Relaxed structures: ScTi3

The outermost plane of Sc on both faces of a (001) film of ScTi3 was replaced by Y, Sn or La. The film has 16 atoms in its cell. They relaxed, at the in-plane lattice that an earlier step gave it.

A (001) film of ScTi3, about 9 Å thick ({0001} on the underlying hexagonal axes), relaxed in PBEsol (GPAW):
16
Lattice="5.9786 0.0006 0 -2.9744 5.1862 0 0 0 19.9782" pbc="T T F"
Sc -2.246 4.764 6.164
Ti 2.164 2.21 6.695
Ti -0.692 2.3 6.656
Ti 0.664 4.643 6.656
Ti 2.215 0.418 8.685
Ti 3.744 3.058 8.685
Sc 5.212 0.445 8.771
Ti 0.745 3.032 8.864
Ti 2.259 2.155 11.114
Sc -2.207 4.742 11.207
Ti -0.74 2.129 11.293
Ti 0.79 4.769 11.293
Ti 2.34 0.544 13.322
Ti 3.696 2.886 13.322
Ti 0.84 2.977 13.283
Sc 5.25 0.423 13.814

A (001) film of ScTi3, about 9 Å thick ({0001} on the underlying hexagonal axes), with Y for the outermost Sc, relaxed in PBEsol (GPAW):
16
Lattice="5.9786 0.0006 0 -2.9744 5.1862 0 0 0 20.6403" pbc="T T F"
Y -2.283 4.786 6.146
Ti 2.162 2.211 7.028
Ti -0.709 2.3 6.992
Ti 0.656 4.658 6.992
Ti 2.221 0.413 9.035
Ti 3.751 3.055 9.035
Sc 5.23 0.434 9.111
Ti 0.742 3.033 9.206
Ti 2.262 2.153 11.434
Sc -2.225 4.752 11.529
Ti -0.747 2.132 11.605
Ti 0.783 4.774 11.605
Ti 2.348 0.529 13.648
Ti 3.714 2.887 13.648
Ti 0.842 2.976 13.613
Y 5.287 0.401 14.494

A (001) film of ScTi3, about 9 Å thick ({0001} on the underlying hexagonal axes), with Sn for the outermost Sc, spin-polarized, relaxed in PBEsol (GPAW):
16
Lattice="5.9786 0.0006 0 -2.9744 5.1862 0 0 0 20.6403" pbc="T T F"
Sn -2.254 4.769 6.552
Ti 2.158 2.213 7.049
Ti -0.669 2.278 6.979
Ti 0.696 4.633 6.979
Ti 2.256 0.388 9.075
Ti 3.79 3.037 9.075
Sc 5.221 0.439 9.161
Ti 0.717 3.048 9.238
Ti 2.288 2.138 11.403
Sc -2.217 4.747 11.479
Ti -0.786 2.15 11.566
Ti 0.748 4.799 11.566
Ti 0.846 2.974 13.591
Ti 2.308 0.553 13.662
Ti 3.673 2.909 13.662
Sn 5.258 0.418 14.089

A (001) film of ScTi3, about 9 Å thick ({0001} on the underlying hexagonal axes), with La for the outermost Sc, relaxed in PBEsol (GPAW):
16
Lattice="5.9786 0.0006 0 -2.9744 5.1862 0 0 0 20.6403" pbc="T T F"
La -2.296 4.794 5.995
Ti 2.178 2.202 7.01
Ti -0.73 2.292 6.976
Ti 0.652 4.68 6.976
Ti 2.228 0.416 9.057
Sc 5.236 0.431 9.113
Ti 3.752 3.047 9.057
Ti 0.748 3.03 9.187
Ti 2.256 2.156 11.453
Sc -2.232 4.756 11.527
Ti -0.747 2.14 11.583
Ti 0.776 4.77 11.583
Ti 0.826 2.985 13.631
Ti 2.352 0.507 13.665
Ti 3.735 2.894 13.665
La 5.301 0.393 14.645
